Relaxed structures: WMoO6

In WMoO6, a fraction x of the Mo atoms was replaced by Cr. Every composition used one cell of 16 atoms with 2 of these sites, and the atoms and the lattice relaxed.

WMoO6 (Imma), unstable to distortion according to a learned potential, relaxed in vdW-DF-cx (SIESTA):
{"group": "Imma", "cell": {"a": 7.522, "b": 7.522, "c": 7.971}, "sites": [["Mo", "4e", 0, 0.25, 0.5363], ["O", "4a", 0, 0, 0], ["O", "4b", 0, 0, 0.5], ["O", "4e", 0, 0.25, 0.2566], ["O", "4e", 0, 0.25, 0.7552], ["O", "8i", 0.25, 0.25, 0.9984], ["W", "4e", 0, 0.25, 0.0364]]}

W2CrMoO12 (Imm2), unstable to distortion according to a learned potential, relaxed in vdW-DF-cx (SIESTA):
{"group": "Imm2", "cell": {"a": 7.371, "b": 7.393, "c": 8.11}, "sites": [["Cr", "2b", 0, 0.5, 0.5379], ["Mo", "2a", 0, 0, 0.4602], ["O", "2a", 0, 0, 0.2451], ["O", "2a", 0, 0, 0.7459], ["O", "2b", 0, 0.5, 0.2642], ["O", "2b", 0, 0.5, 0.7346], ["O", "4c", 0.2399, 0.5, 0.5012], ["O", "4c", 0.2458, 0.5, 0.9995], ["O", "4d", 0, 0.249, 0.0009], ["O", "4d", 0, 0.2523, 0.4977], ["W", "2a", 0, 0, 0.9619], ["W", "2b", 0, 0.5, 0.0516]]}

WCrO6 (Imma), unstable to distortion according to a learned potential, relaxed in PBEsol (VASP):
{"group": "Imma", "cell": {"a": 7.148, "b": 7.155, "c": 8.898}, "sites": [["Cr", "4e", 0, 0.25, 0.535], ["O", "4a", 0, 0, 0], ["O", "4b", 0, 0, 0.5], ["O", "4e", 0, 0.25, 0.2542], ["O", "4e", 0, 0.25, 0.712], ["O", "8i", 0.2439, 0.25, 0.4887], ["W", "4e", 0, 0.25, 0.0609]]}

WCrO6 (Imma), unstable to distortion according to a learned potential, relaxed in vdW-DF-cx (SIESTA):
{"group": "Imma", "cell": {"a": 7.162, "b": 7.175, "c": 8.885}, "sites": [["Cr", "4e", 0, 0.25, 0.5371], ["O", "4a", 0, 0, 0], ["O", "4b", 0, 0, 0.5], ["O", "4e", 0, 0.25, 0.2548], ["O", "4e", 0, 0.25, 0.7153], ["O", "8i", 0.2439, 0.25, 0.4904], ["W", "4e", 0, 0.25, 0.0609]]}
